Relaxed structures: WMoS3Te

In strained WMoS3Te, one S atom in 12 (site 2 of 3) was replaced by N, P or Br. All runs used one cell of 24 atoms, in which the atoms and the lattice normal to the strained plane relaxed.

WMoS3Te (P3m1), under +3% of biaxial strain in the (0001) plane (on the ordered crystal's own axes), relaxed in PBE+D3(BJ) (VASP):
{"group": "P3m1", "cell": {"a": 3.327, "c": 12.396}, "sites": [["Mo", "1c", "2/3", "1/3", 0.7686], ["S", "1a", 0, 0, 0.8873], ["S", "1c", "2/3", "1/3", 0.1208], ["S", "1c", "2/3", "1/3", 0.3657], ["Te", "1a", 0, 0, 0.6143], ["W", "1a", 0, 0, 0.2433]]}

N substituting for S (site 2 of 3) in WMoS3Te (P3m1), under +3% of biaxial strain in the (0001) plane (on the ordered crystal's own axes), 1 in 12, relaxed in PBE+D3(BJ) (VASP):
{"group": "P3m1", "cell": {"a": 6.654, "c": 12.338}, "sites": [["Mo", "1a", 0, 0, 0.7683], ["Mo", "3d", 0.0001, 0.5001, 0.7688], ["N", "1a", 0, 0, 0.1608], ["S", "1a", 0, 0, 0.3758], ["S", "1b", "1/3", "2/3", 0.8873], ["S", "3d", 0.3327, 0.1664, 0.8872], ["S", "3d", 0.5008, 0.0017, 0.1173], ["S", "3d", 0.5014, 0.0028, 0.3595], ["Te", "1b", "1/3", "2/3", 0.613], ["Te", "3d", 0.3344, 0.1672, 0.6133], ["W", "1b", "1/3", "2/3", 0.2381], ["W", "3d", 0.3128, 0.1564, 0.2394]]}

P substituting for S (site 2 of 3) in WMoS3Te (P3m1), under +3% of biaxial strain in the (0001) plane (on the ordered crystal's own axes), 1 in 12, relaxed in PBE+D3(BJ) (VASP):
{"group": "P3m1", "cell": {"a": 6.654, "c": 12.24}, "sites": [["Mo", "1a", 0, 0, 0.7685], ["Mo", "3d", 0.5002, 0.0004, 0.7702], ["P", "1a", 0, 0, 0.1176], ["S", "1a", 0, 0, 0.3668], ["S", "1b", "1/3", "2/3", 0.8885], ["S", "3d", 0.003, 0.5015, 0.3663], ["S", "3d", 0.3306, 0.1653, 0.8888], ["S", "3d", 0.5005, 0.001, 0.12], ["Te", "1b", "1/3", "2/3", 0.6134], ["Te", "3d", 0.3341, 0.167, 0.6126], ["W", "1b", "1/3", "2/3", 0.2423], ["W", "3d", 0.3327, 0.1664, 0.2431]]}

Br substituting for S (site 2 of 3) in WMoS3Te (P3m1), under +3% of biaxial strain in the (0001) plane (on the ordered crystal's own axes), 1 in 12, relaxed in PBE+D3(BJ) (VASP):
{"group": "P3m1", "cell": {"a": 6.654, "c": 12.443}, "sites": [["Br", "1a", 0, 0, 0.1059], ["Mo", "1a", 0, 0, 0.7678], ["Mo", "3d", 0.0003, 0.5002, 0.7676], ["S", "1a", 0, 0, 0.361], ["S", "1b", "1/3", "2/3", 0.8862], ["S", "3d", 0.0008, 0.5004, 0.1242], ["S", "3d", 0.3341, 0.1671, 0.8857], ["S", "3d", 0.5004, 0.0007, 0.3688], ["Te", "1b", "1/3", "2/3", 0.6136], ["Te", "3d", 0.333, 0.1665, 0.6137], ["W", "1b", "1/3", "2/3", 0.2463], ["W", "3d", 0.3462, 0.1731, 0.2464]]}
